Relaxed structures: Fe3Co2Pt4Ni

In Fe3Co2Pt4Ni, one Pt atom in 16 (next to 8 Fe, 1 Ni and 3 Pt) was replaced by Pd or Au. All runs used one cell of 40 atoms, in which the atoms and the lattice relaxed.

Pd substituting for Pt (next to 8 Fe, 1 Ni and 3 Pt) in Fe3Co2Pt4Ni (Pmm2), 1 in 16, spin-polarized, relaxed in PBEsol:
{"group": "Fmm2", "cell": {"a": 7.321, "b": 10.589, "c": 26.308}, "sites": [["Co", "16e", 0.25, 0.125, 0.574], ["Co", "16e", 0.25, 0.125, 0.9739], ["Fe", "16e", 0.2498, 0.1251, 0.7796], ["Fe", "16e", 0.2499, 0.1252, 0.6762], ["Fe", "16e", 0.2499, 0.125, 0.8715], ["Ni", "4a", 0, 0, 0.325], ["Ni", "4a", 0, 0, 0.8252], ["Ni", "8c", 0, 0.2493, 0.3252], ["Pd", "4a", 0, 0, 0.2286], ["Pt", "4a", 0, 0, 0.0239], ["Pt", "4a", 0, 0, 0.1255], ["Pt", "4a", 0, 0, 0.4218], ["Pt", "4a", 0, 0, 0.5238], ["Pt", "4a", 0, 0, 0.6252], ["Pt", "4a", 0, 0, 0.7287], ["Pt", "4a", 0, 0, 0.9219], ["Pt", "8c", 0, 0.2491, 0.2287], ["Pt", "8c", 0, 0.2497, 0.1253], ["Pt", "8c", 0, 0.25, 0.4218], ["Pt", "8c", 0, 0.25, 0.0238]]}

Au substituting for Pt (next to 8 Fe, 1 Ni and 3 Pt) in Fe3Co2Pt4Ni (Pmm2), 1 in 16, spin-polarized, relaxed in PBEsol:
{"group": "Fmm2", "cell": {"a": 7.341, "b": 10.592, "c": 26.335}, "sites": [["Au", "4a", 0, 0, 0.2289], ["Co", "16e", 0.2498, 0.1251, 0.5736], ["Co", "16e", 0.25, 0.125, 0.9739], ["Fe", "16e", 0.2473, 0.1263, 0.7804], ["Fe", "16e", 0.2479, 0.1263, 0.6753], ["Fe", "16e", 0.2496, 0.1251, 0.872], ["Ni", "4a", 0, 0, 0.3256], ["Ni", "4a", 0, 0, 0.8255], ["Ni", "8c", 0, 0.2492, 0.3254], ["Pt", "4a", 0, 0, 0.0238], ["Pt", "4a", 0, 0, 0.1249], ["Pt", "4a", 0, 0, 0.4218], ["Pt", "4a", 0, 0, 0.5236], ["Pt", "4a", 0, 0, 0.6249], ["Pt", "4a", 0, 0, 0.7287], ["Pt", "4a", 0, 0, 0.922], ["Pt", "8c", 0, 0.2496, 0.125], ["Pt", "8c", 0, 0.2499, 0.7287], ["Pt", "8c", 0, 0.2499, 0.4219], ["Pt", "8c", 0, 0.25, 0.0237]]}
